Relaxed structures: Hf2Sn3S10

Shear strain was applied to Hf2Sn3S10 between [11-20] and [0001]. The strain is the decrease of the right angle between them, in hundredths of a radian. Only the atoms relaxed in the strained cells.

Hf2Sn3S10 (P-3m1), relaxed in optPBE-vdW (VASP):
{"group": "P-3m1", "cell": {"a": 3.694, "c": 30.21}, "sites": [["Hf", "2c", 0, 0, 0.1997], ["S", "2d", "1/3", "2/3", 0.0495], ["S", "2d", "1/3", "2/3", 0.2471], ["S", "2d", "1/3", "2/3", 0.4488], ["S", "2d", "1/3", "2/3", 0.6503], ["S", "2d", "1/3", "2/3", 0.8478], ["Sn", "1a", 0, 0, 0], ["Sn", "2c", 0, 0, 0.3992]]}

Hf2Sn3S10 (P-3m1), +1.8% shear strain between [11-20] and [0001], relaxed in r2SCAN+D3(BJ) (our DFT code):
{"group": "P-1", "cell": {"a": 3.648, "b": 3.648, "c": 29.611, "alpha": 90.52, "beta": 90.52, "gamma": 120.0}, "sites": [["Hf", "2i", 0.0015, 0.0019, 0.8004], ["S", "2i", 0.338, 0.6712, 0.4488], ["S", "2i", 0.3387, 0.6716, 0.2479], ["S", "2i", 0.3396, 0.6728, 0.0495], ["S", "2i", 0.3413, 0.6747, 0.6502], ["S", "2i", 0.3415, 0.6753, 0.8486], ["Sn", "1a", 0, 0, 0], ["Sn", "2i", 0.0016, 0.0018, 0.6007]]}

Hf2Sn3S10 (P-3m1), +1.8% shear strain between [11-20] and [0001], relaxed in rVV10 (our DFT code):
{"group": "P-1", "cell": {"a": 3.709, "b": 3.709, "c": 29.304, "alpha": 90.52, "beta": 90.52, "gamma": 120.0}, "sites": [["Hf", "2i", 0.0007, 0.0008, 0.1998], ["S", "2i", 0.3388, 0.6724, 0.4509], ["S", "2i", 0.3393, 0.6726, 0.0512], ["S", "2i", 0.3393, 0.6726, 0.8492], ["S", "2i", 0.3395, 0.6724, 0.6515], ["S", "2i", 0.3407, 0.6741, 0.2488], ["Sn", "1a", 0, 0, 0], ["Sn", "2i", 0.0003, 0.9999, 0.6003]]}

Hf2Sn3S10 (P-3m1), +3.6% shear strain between [11-20] and [0001], relaxed in r2SCAN+D3(BJ) (our DFT code):
{"group": "P-1", "cell": {"a": 3.648, "b": 3.648, "c": 29.614, "alpha": 91.03, "beta": 91.03, "gamma": 119.99}, "sites": [["Hf", "2i", 0.0011, 0.0031, 0.8003], ["S", "2i", 0.3416, 0.675, 0.4489], ["S", "2i", 0.3458, 0.6771, 0.2479], ["S", "2i", 0.3459, 0.6789, 0.0495], ["S", "2i", 0.348, 0.6832, 0.8485], ["S", "2i", 0.3505, 0.6833, 0.6501], ["Sn", "1a", 0, 0, 0], ["Sn", "2i", 0.0045, 0.0041, 0.6006]]}

Hf2Sn3S10 (P-3m1), +3.6% shear strain between [11-20] and [0001], relaxed in rVV10 (our DFT code):
{"group": "P-1", "cell": {"a": 3.71, "b": 3.71, "c": 29.308, "alpha": 91.03, "beta": 91.03, "gamma": 119.99}, "sites": [["Hf", "2i", 0.0019, 0.002, 0.1998], ["S", "2i", 0.3448, 0.6779, 0.8492], ["S", "2i", 0.345, 0.6785, 0.6514], ["S", "2i", 0.3452, 0.6777, 0.4509], ["S", "2i", 0.3454, 0.6785, 0.0512], ["S", "2i", 0.3486, 0.6819, 0.2488], ["Sn", "1a", 0, 0, 0], ["Sn", "2i", 0.0002, 0.9997, 0.3997]]}

Hf2Sn3S10 (P-3m1), +5.4% shear strain between [11-20] and [0001], relaxed in r2SCAN+D3(BJ) (our DFT code):
{"group": "P-1", "cell": {"a": 3.648, "b": 3.648, "c": 29.62, "alpha": 91.55, "beta": 91.55, "gamma": 119.98}, "sites": [["Hf", "2i", 0.0031, 0.9989, 0.1997], ["S", "2i", 0.3445, 0.6795, 0.4491], ["S", "2i", 0.3507, 0.6879, 0.8485], ["S", "2i", 0.3525, 0.6851, 0.0495], ["S", "2i", 0.3568, 0.6857, 0.2479], ["S", "2i", 0.3605, 0.6909, 0.6499], ["Sn", "1a", 0, 0, 0], ["Sn", "2i", 0.0081, 0.0058, 0.6004]]}

Hf2Sn3S10 (P-3m1), +5.4% shear strain between [11-20] and [0001], relaxed in rVV10 (our DFT code):
{"group": "P-1", "cell": {"a": 3.71, "b": 3.71, "c": 29.314, "alpha": 91.55, "beta": 91.55, "gamma": 119.98}, "sites": [["Hf", "2i", 0.0036, 0.0025, 0.1999], ["S", "2i", 0.3471, 0.6837, 0.6515], ["S", "2i", 0.3498, 0.6841, 0.8491], ["S", "2i", 0.3516, 0.6844, 0.0512], ["S", "2i", 0.3548, 0.6839, 0.4509], ["S", "2i", 0.3571, 0.689, 0.2489], ["Sn", "1a", 0, 0, 0], ["Sn", "2i", 0.0042, 0.0002, 0.3997]]}

Hf2Sn3S10 (P-3m1), +5.4% shear strain between [11-20] and [0001], relaxed in optPBE-vdW (VASP):
{"group": "P-1", "cell": {"a": 3.695, "b": 3.695, "c": 30.223, "alpha": 91.55, "beta": 91.55, "gamma": 119.98}, "sites": [["Hf", "2i", 0.0028, 0.9985, 0.1997], ["S", "2i", 0.343, 0.6787, 0.4491], ["S", "2i", 0.351, 0.6883, 0.8478], ["S", "2i", 0.3528, 0.6853, 0.0496], ["S", "2i", 0.3564, 0.6853, 0.2471], ["S", "2i", 0.3625, 0.6922, 0.65], ["Sn", "1a", 0, 0, 0], ["Sn", "2i", 0.01, 0.0068, 0.6005]]}
